Relaxed structures: TaS2

In a sheet of TaS2, a fraction x of the Ta atoms was replaced by Pt. Every composition used one cell of 12 atoms with 4 of these sites, and the atoms and the in-plane lattice relaxed.

A sheet of Ta3PtS8, unstable to distortion according to a learned potential, relaxed in PBE:
12
Lattice="6.8716 0 0 -3.4358 5.9509 0 0 0 16.0655" pbc="T T F"
S 0 3.967 6.538
S 1.703 0.983 6.56
S 5.168 0.983 6.56
S 3.436 3.984 6.56
Pt 0 0 8.033
Ta 3.436 0 8.033
Ta -1.718 2.975 8.033
Ta 1.718 2.975 8.033
S 0 1.967 9.506
S 3.436 1.984 9.527
S -1.732 4.967 9.506
S 1.732 4.967 9.506

A sheet of TaPtS4, relaxed in PBE:
12
Lattice="7.0759 0 0 -3.538 6.043 0 0 0 16.0484" pbc="T T F"
S 0 4.064 6.609
S 3.538 4.064 6.609
S 1.769 0.983 6.666
S 5.307 0.983 6.666
Pt 0 0 8.024
Pt 3.538 0 8.024
Ta -1.769 3.022 8.024
Ta 1.769 3.022 8.024
S 0 1.979 9.439
S 3.538 1.979 9.439
S -1.769 5.06 9.383
S 1.769 5.06 9.383

A sheet of TaPtS4, relaxed in r2SCAN:
12
Lattice="7.0472 0 0 -3.5236 6.0216 0 0 0 16.0484" pbc="T T F"
S 0 4.052 6.62
S 3.524 4.052 6.62
S 1.762 0.981 6.673
S 5.285 0.981 6.673
Pt 0 0 8.024
Pt 3.524 0 8.024
Ta -1.762 3.011 8.024
Ta 1.762 3.011 8.024
S 0 1.97 9.428
S 3.524 1.97 9.428
S -1.762 5.041 9.376
S 1.762 5.041 9.376

A sheet of TaPt3S8, unstable to distortion according to a learned potential, relaxed in PBE:
12
Lattice="7.1042 0 0 -3.5521 6.1524 0 0 0 16.0312" pbc="T T F"
S 1.776 0.975 6.688
S -0.043 4.127 6.688
S 3.596 4.127 6.688
S 5.328 1.025 6.768
Pt 0 0 8.016
Pt 3.552 0 8.016
Pt -1.776 3.076 8.016
Ta 1.776 3.076 8.016
S -0.043 2.026 9.343
S 3.596 2.026 9.343
S -1.776 5.127 9.263
S 1.776 5.177 9.343

A sheet of PtS2, relaxed in PBE:
12
Lattice="7.1505 0 0 -3.5752 6.1925 0 0 0 16.0141" pbc="T T F"
S 1.788 1.032 6.779
S 5.363 1.032 6.779
S 0 4.128 6.779
S 3.575 4.128 6.779
Pt 0 0 8.007
Pt 3.575 0 8.007
Pt -1.788 3.096 8.007
Pt 1.788 3.096 8.007
S 0 2.064 9.235
S 3.575 2.064 9.235
S -1.788 5.16 9.235
S 1.788 5.16 9.235
